SnSi5 (Pm)

SnSi5 was built from GeSi5 (Pm; itself made from Si by substitution) by replacing Ge by Sn.

How was it computed?
Structure relaxed by PBEsol in the program VASP. Also run on that structure: the hybrid PBE0@PBE (GPAW) and GLLB-SC (GPAW). Relaxed separately: the machine-learned potential MACE-MPA-0.

Computing times, on virtual CPUs of a shared server
Method | k-points | One run
PBEsol (VASP) | 4×7×3 | not given
GLLB-SC (GPAW) | 4×7×3 | 2.5 min on 2 CPUs
PBE0@PBE (GPAW) | 2×4×2 | 2.6 min on 2 CPUs
MACE-MPA-0 | n/a | under 1 s on 1 CPU
One run is the wall time to compute the 12-atom cell from scratch, at fixed geometry with those k-points, plus any analysis of its bands, orbitals and charges, which differs between methods.

Where are the atoms?
The crystal is monoclinic (Pm). Its primitive cell in POSCAR format:
SnSi5
1.0
0 0.0107 6.8828
3.966 0 0
0 9.728 0.0198
Si Sn
10 2
Direct
0.6532 0 0.843
0.9801 0 0.485
0.6656 0 0.0834
0.3347 0 0.1545
0.5058 0.5 0.7595
0.184 0.5 0.8402
0.8273 0.5 0.4087
0.5191 0.5 0.5154
0.1663 0.5 0.0828
0.8294 0.5 0.1626
0.9975 0 0.7475
0.337 0 0.4174

What is known of its stability?
At 0 K, MACE-MPA-0 finds no imaginary vibration in a supercell of 48 atoms. In PBEsol it is unstable against its elements.

What does the calculation predict?
Band gap (eV): PBEsol gives 0.13, PBE0@PBE gives 1.39, GLLB-SC gives 0.49
Formation energy (eV/atom): PBEsol gives 0.088, MACE-MPA-0 gives 0.088
Volume per atom (Å³): PBEsol gives 22.13, MACE-MPA-0 gives 22.74
Bulk modulus (GPa): MACE-MPA-0 gives 79